Relaxed structures: NiCr2TiO6

In NiCr2TiO6, every Cr atom was replaced by Mn, Fe or Co. Each began in the structure of NiCr2TiO6, and the atoms and the lattice relaxed within its symmetry.

NiCr2TiO6 (R3), spin-polarized, relaxed in HSE06:
{"group": "R3", "cell": {"a": 4.992, "c": 13.641}, "sites": [["Cr", "3a", 0, 0, 0.2024], ["Cr", "3a", 0, 0, 0.699], ["Ni", "3a", 0, 0, 0.9994], ["O", "9b", 0.0022, 0.315, 0.1073], ["O", "9b", 0.0428, 0.6786, 0.2694], ["Ti", "3a", 0, 0, 0.4986]]}

NiMn2TiO6 (R3), spin-polarized, relaxed in r2SCAN:
{"group": "R3", "cell": {"a": 5.004, "c": 13.887}, "sites": [["Mn", "3a", 0, 0, 0.1996], ["Mn", "3a", 0, 0, 0.7067], ["Ni", "3a", 0, 0, 0.9986], ["O", "9b", 0.0185, 0.3104, 0.1078], ["O", "9b", 0.0331, 0.6878, 0.2661], ["Ti", "3a", 0, 0, 0.503]]}

NiFe2TiO6 (R3), spin-polarized, relaxed in r2SCAN (doubtful):
{"group": "R3", "cell": {"a": 5.042, "c": 13.737}, "sites": [["Fe", "3a", 0, 0, 0.2931], ["Fe", "3a", 0, 0, 0.7867], ["Ni", "3a", 0, 0, 0.9971], ["O", "9b", 0.0238, 0.3454, 0.5643], ["O", "9b", 0.0331, 0.6674, 0.0665], ["Ti", "3a", 0, 0, 0.5012]]}

NiFe2TiO6 (R3), spin-polarized, relaxed in HSE06:
{"group": "R3", "cell": {"a": 4.963, "c": 13.685}, "sites": [["Fe", "3a", 0, 0, 0.1991], ["Fe", "3a", 0, 0, 0.7062], ["Ni", "3a", 0, 0, 0.9984], ["O", "9b", 0.0036, 0.312, 0.1071], ["O", "9b", 0.0392, 0.6853, 0.2667], ["Ti", "3a", 0, 0, 0.5046]]}

NiCo2TiO6 (R3), spin-polarized, relaxed in r2SCAN:
{"group": "R3", "cell": {"a": 4.928, "c": 13.479}, "sites": [["Co", "3a", 0, 0, 0.2116], ["Co", "3a", 0, 0, 0.6944], ["Ni", "3a", 0, 0, 0.0065], ["O", "9b", 0.002, 0.7033, 0.6053], ["O", "9b", 0.016, 0.3433, 0.7691], ["Ti", "3a", 0, 0, 0.4938]]}

NiCo2TiO6 (R3), spin-polarized, relaxed in HSE06:
{"group": "R3", "cell": {"a": 4.884, "c": 13.253}, "sites": [["Co", "3a", 0, 0, 0.2004], ["Co", "3a", 0, 0, 0.6976], ["Ni", "3a", 0, 0, 0.9993], ["O", "9b", 0.0285, 0.3483, 0.7746], ["O", "9b", 0.0476, 0.6876, 0.2705], ["Ti", "3a", 0, 0, 0.4971]]}
